Orthorhombic WFe2B3 from first principles

This crystal was derived from WFe2B3 (Amm2; itself made from FeB by substitution) by rearranging the Fe and W atoms into a pattern of space group Cmcm.

Method
Structure relaxed by PBE in a DFT program. Also run on that structure: r2SCAN. Relaxed separately: the machine-learned potential SevenNet-l3i5.

Computing times, on virtual CPUs of a shared Intel Xeon (Granite Rapids) server
Method | k-points | One run
PBE | 4×11×11 | 2 min on 1 CPU
r2SCAN | 4×11×11 | 4.7 min on 1 CPU
SevenNet-l3i5 | n/a | 1.2 s on 1 CPU
One run is the wall time to compute the 12-atom cell from scratch, at fixed geometry with those k-points, plus any analysis of its bands, orbitals and charges, which differs between methods.

The density of states is a broadened average over interpolated bands, and can be 20% or more from the value at the Fermi level itself. The properties listed below are for a state with no moment on Fe.

Structure
data_WFe2B3
_symmetry_space_group_name_H-M 'Cmcm'
_symmetry_Int_Tables_number 63
_cell_length_a 3.113
_cell_length_b 7.816
_cell_length_c 8.721
_cell_angle_alpha 90
_cell_angle_beta 90
_cell_angle_gamma 90
loop_
_atom_site_label
_atom_site_fract_x
_atom_site_fract_y
_atom_site_fract_z
B1 0 0.5679 0.0778
B2 0 0.4342 0.25
Fe1 0 0.1362 0.5774
W1 0 0.1482 0.25

Stability
At 0 K, SevenNet-l3i5 finds no imaginary vibration in a supercell of 48 atoms. In PBE another ordering, of space group Amm2, lies 12 meV/atom lower.

Properties
Property | Method and value
Formation energy (eV/atom) | PBE gives −0.302, SevenNet-l3i5 gives −0.376
Volume per atom (Å³) | PBE gives 8.84, SevenNet-l3i5 gives 8.98
Bulk modulus (GPa) | SevenNet-l3i5 gives 249
Density of states within 0.4 eV of E_F (states/eV per atom) | PBE gives 0.75, r2SCAN gives 0.69

It has no band gap in PBE, and the states at the Fermi level are mainly Fe d.